Relaxed structures: La4Pt2Pd2As3P

The As and P atoms of La4Pt2Pd2As3P were arranged in different patterns on the sites that they share. All patterns used one cell of 24 atoms with 8 of these sites, and the atoms and the lattice relaxed.

La4Pt2Pd2As3P (Cm), Imm2 order, relaxed in PBEsol (VASP):
{"group": "Cm", "cell": {"a": 8.633, "b": 15.96, "c": 4.312, "beta": 119.94}, "sites": [["As", "2a", 0.3349, 0.5, 0.3353], ["As", "4b", 0.167, 0.2511, 0.6666], ["La", "4b", 0.0034, 0.1244, 0.0034], ["La", "4b", 0.4971, 0.1235, 0.997], ["P", "2a", 0.3309, 0, 0.3313], ["Pd", "2a", 0.1552, 0.5, 0.6556], ["Pd", "2a", 0.1763, 0, 0.6767], ["Pt", "4b", 0.3339, 0.2508, 0.3335]]}

La4Pt2Pd2As3P (Pmm2), relaxed in PBEsol (VASP):
{"group": "Pmm2", "cell": {"a": 4.314, "b": 7.983, "c": 7.477}, "sites": [["As", "1b", 0, 0.5, 0.1669], ["As", "1c", 0.5, 0, 0.3352], ["As", "1d", 0.5, 0.5, 0.6663], ["La", "2g", 0, 0.2485, 0.5022], ["La", "2h", 0.5, 0.2473, 0.998], ["P", "1a", 0, 0, 0.8312], ["Pd", "1a", 0, 0, 0.1555], ["Pd", "1c", 0.5, 0, 0.6767], ["Pt", "1b", 0, 0.5, 0.8334], ["Pt", "1d", 0.5, 0.5, 0.3334]]}
